Relaxed structures: TiTaSiGe

Films of TiTaSiGe with (100) faces were cut to different thicknesses. Each has the bulk's composition, and bare surfaces. Indices refer to the conventional cell of the ordered crystal (Pmmn). The in-plane lattice was held at the bulk's, and all atoms relaxed.

The (100) surface of TiTaSiGe (Pmmn), 3.6 Å film, relaxed in PBE (VASP):
8
Lattice="7.572 0 0 0 4.654 0 0 0 14.8102" pbc="T T F"
Si 5.515 2.091 6.005
Ti 7.189 4.418 6.472
Ta 4.384 4.418 6.749
Ge 1.841 2.091 6.825
Ge 1.945 4.418 7.985
Ta 6.974 2.091 8.061
Ti 4.169 2.091 8.339
Si 5.843 4.418 8.805

The (100) surface of TiTaSiGe (Pmmn), 5.4 Å film, relaxed in PBE (VASP):
12
Lattice="7.572 0 0 0 4.654 0 0 0 16.6203" pbc="T T F"
Ge 1.955 2.091 6.29
Si 5.604 2.091 6.5
Ti 7.385 4.418 6.548
Ta 3.977 4.418 6.6
Ta 0.013 2.091 8.31
Ti 3.748 2.091 8.31
Ge 1.878 4.418 8.31
Si 5.74 4.418 8.31
Ta 3.977 4.418 10.021
Si 5.604 2.091 10.12
Ti 7.385 4.418 10.072
Ge 1.955 2.091 10.33

The (100) surface of TiTaSiGe (Pmmn), 7.2 Å film, relaxed in PBE (VASP):
16
Lattice="7.572 0 0 0 4.654 0 0 0 18.4305" pbc="T T F"
Ge 1.955 2.091 6.263
Si 5.57 2.091 6.596
Ta 4.164 4.418 6.607
Ti 7.128 4.418 6.572
Ge 1.877 4.418 7.957
Ta 0.1 2.091 8.306
Ti 3.625 2.091 8.4
Si 5.702 4.418 8.55
Si 5.656 2.091 9.881
Ti 0.161 4.418 10.031
Ta 3.686 4.418 10.125
Ge 1.909 2.091 10.473
Ta 7.194 2.091 11.824
Si 5.788 4.418 11.834
Ti 4.23 2.091 11.859
Ge 1.831 4.418 12.168
